Relaxed structures: SrCd2As2

Films of SrCd2As2 with (10-11) faces were cut to different thicknesses. Each has the bulk's composition, and bare surfaces. Indices refer to the conventional cell of the ordered crystal (P-3m1). The in-plane lattice was held at the bulk's, and all atoms relaxed.

The (10-11) surface of SrCd2As2 (P-3m1), 3.4 Å film, relaxed in PBEsol (VASP):
5
Lattice="4.4414 0 0 -2.2207 8.2838 0 0 0 15.0365" pbc="T T F"
Cd 0 6.618 6.821
Sr 2.221 1.785 7.518
As 0 3.965 7.542
As 2.221 7.89 7.494
Cd 2.221 5.236 8.216

The (10-11) surface of SrCd2As2 (P-3m1), 6.8 Å film, relaxed in PBEsol (VASP):
10
Lattice="4.4414 0 0 -2.2207 8.2838 0 0 0 18.4449" pbc="T T F"
Cd 0 6.506 7.014
As 2.221 7.92 7.042
Sr 2.221 1.816 7.523
As 0 3.993 7.781
Cd 2.221 5.243 8.753
Cd 0 0.113 9.692
As 2.221 1.363 10.664
Sr 0 3.54 10.922
As 2.221 5.719 11.403
Cd 0 7.134 11.43

The (10-11) surface of SrCd2As2 (P-3m1), 10.2 Å film, relaxed in PBEsol (VASP):
15
Lattice="4.4414 0 0 -2.2207 8.2838 0 0 0 21.8534" pbc="T T F"
Cd 0 6.512 7.001
As 2.221 7.921 7.126
Sr 2.221 1.791 7.54
As 0 3.978 7.702
Cd 2.221 5.198 8.656
Cd 2.221 8.231 9.829
As 2.221 1.33 10.587
Sr 0 3.571 10.927
As 2.221 5.812 11.266
Cd 0 7.194 12.024
Cd 2.221 1.943 13.197
As 0 3.163 14.151
Sr 2.221 5.351 14.313
As 0 7.504 14.728
Cd 0 0.63 14.852
